Relaxed structures: Ta4WC5

A uniaxial stress strained Ta4WC5 along [001]. Positive strain is tensile. The atoms and the rest of the lattice relaxed, so that the only stress is the imposed one.

Ta4WC5 (I4/m), +1.5% uniaxial strain along [001], relaxed in PBE (Quantum ESPRESSO):
{"group": "I4/m", "cell": {"a": 7.024, "c": 4.519}, "sites": [["C", "2b", 0, 0, 0.5], ["C", "8h", 0.101, 0.2997, 0], ["Ta", "8h", 0.1019, 0.3004, 0.5], ["W", "2a", 0, 0, 0]]}

Ta4WC5 (I4/m), +3% uniaxial strain along [001], relaxed in PBE (Quantum ESPRESSO):
{"group": "I4/m", "cell": {"a": 7.007, "c": 4.586}, "sites": [["C", "2b", 0, 0, 0.5], ["C", "8h", 0.101, 0.2994, 0], ["Ta", "8h", 0.1015, 0.3004, 0.5], ["W", "2a", 0, 0, 0]]}

Ta4WC5 (I4/m), +4.5% uniaxial strain along [001], relaxed in PBE (Quantum ESPRESSO):
{"group": "I4/m", "cell": {"a": 6.994, "c": 4.653}, "sites": [["C", "2b", 0, 0, 0.5], ["C", "8h", 0.101, 0.2992, 0], ["Ta", "8h", 0.1013, 0.3005, 0.5], ["W", "2a", 0, 0, 0]]}

Ta4WC5 (I4/m), +4.5% uniaxial strain along [001], other dimensions held, relaxed in PBE (Quantum ESPRESSO):
{"group": "I4/m", "cell": {"a": 7.046, "c": 4.653}, "sites": [["C", "2b", 0, 0, 0.5], ["C", "8h", 0.101, 0.2993, 0], ["Ta", "8h", 0.1017, 0.3005, 0.5], ["W", "2a", 0, 0, 0]]}
